Relaxed structures: PtGa2

Biaxial strain was applied to PtGa2 in the (110) plane. Positive strain is tensile. The atoms and the rest of the lattice relaxed, so that the only stress is the imposed one.

PtGa2 (Fm-3m), -2% biaxial strain in the (110) plane, relaxed in LDA (VASP):
{"group": "Immm", "cell": {"a": 4.074, "b": 4.263, "c": 5.761}, "sites": [["Ga", "4j", 0, 0.5, 0.2417], ["Pt", "2a", 0, 0, 0]]}

PtGa2 (Fm-3m), -1% biaxial strain in the (110) plane, relaxed in PBEsol (our DFT code):
{"group": "Immm", "cell": {"a": 4.146, "b": 4.239, "c": 5.863}, "sites": [["Ga", "4j", 0, 0.5, 0.2459], ["Pt", "2a", 0, 0, 0]]}

PtGa2 (Fm-3m), -1% biaxial strain in the (110) plane, relaxed in LDA (VASP):
{"group": "Immm", "cell": {"a": 4.116, "b": 4.212, "c": 5.82}, "sites": [["Ga", "4j", 0, 0.5, 0.2456], ["Pt", "2a", 0, 0, 0]]}

PtGa2 (Fm-3m), +1% biaxial strain in the (110) plane, relaxed in PBEsol (our DFT code):
{"group": "Immm", "cell": {"a": 4.125, "b": 4.229, "c": 5.981}, "sites": [["Ga", "4j", 0, 0.5, 0.2452], ["Pt", "2a", 0, 0, 0]]}

PtGa2 (Fm-3m), +1% biaxial strain in the (110) plane, relaxed in LDA (VASP):
{"group": "Immm", "cell": {"a": 4.092, "b": 4.199, "c": 5.938}, "sites": [["Ga", "4j", 0, 0.5, 0.2448], ["Pt", "2a", 0, 0, 0]]}

PtGa2 (Fm-3m), +1% biaxial strain in the (110) plane, relaxed in PBE (CP2K):
{"group": "Immm", "cell": {"a": 4.221, "b": 4.304, "c": 6.087}, "sites": [["Ga", "4j", 0, 0.5, 0.2485], ["Pt", "2a", 0, 0, 0]]}

PtGa2 (Fm-3m), +2% biaxial strain in the (110) plane, relaxed in PBEsol (our DFT code):
{"group": "Immm", "cell": {"a": 4.057, "b": 4.271, "c": 6.041}, "sites": [["Ga", "4j", 0, 0.5, 0.2402], ["Pt", "2a", 0, 0, 0]]}

PtGa2 (Fm-3m), +2% biaxial strain in the (110) plane, relaxed in LDA (VASP):
{"group": "Immm", "cell": {"a": 4.024, "b": 4.24, "c": 5.997}, "sites": [["Ga", "4j", 0, 0.5, 0.2399], ["Pt", "2a", 0, 0, 0]]}

PtGa2 (Fm-3m), +2% biaxial strain in the (110) plane, relaxed in r2SCAN (our DFT code):
{"group": "Immm", "cell": {"a": 4.068, "b": 4.281, "c": 6.055}, "sites": [["Ga", "4j", 0, 0.5, 0.24], ["Pt", "2a", 0, 0, 0]]}

PtGa2 (Fm-3m), +2% biaxial strain in the (110) plane, relaxed in PBE (CP2K):
{"group": "Immm", "cell": {"a": 4.113, "b": 4.347, "c": 6.148}, "sites": [["Ga", "4j", 0, 0.5, 0.2372], ["Pt", "2a", 0, 0, 0]]}

PtGa2 (Fm-3m), +2% biaxial strain in the (110) plane, other dimensions held, relaxed in PBEsol (our DFT code):
{"group": "Immm", "cell": {"a": 4.188, "b": 4.271, "c": 6.041}, "sites": [["Ga", "4j", 0, 0.5, 0.2465], ["Pt", "2a", 0, 0, 0]]}

PtGa2 (Fm-3m), +2% biaxial strain in the (110) plane, other dimensions held, relaxed in LDA (VASP):
{"group": "Immm", "cell": {"a": 4.157, "b": 4.24, "c": 5.997}, "sites": [["Ga", "4j", 0, 0.5, 0.2464], ["Pt", "2a", 0, 0, 0]]}

PtGa2 (Fm-3m), +2% biaxial strain in the (110) plane, other dimensions held, relaxed in PBE (CP2K):
{"group": "Immm", "cell": {"a": 4.262, "b": 4.347, "c": 6.148}, "sites": [["Ga", "4j", 0, 0.5, 0.2487], ["Pt", "2a", 0, 0, 0]]}
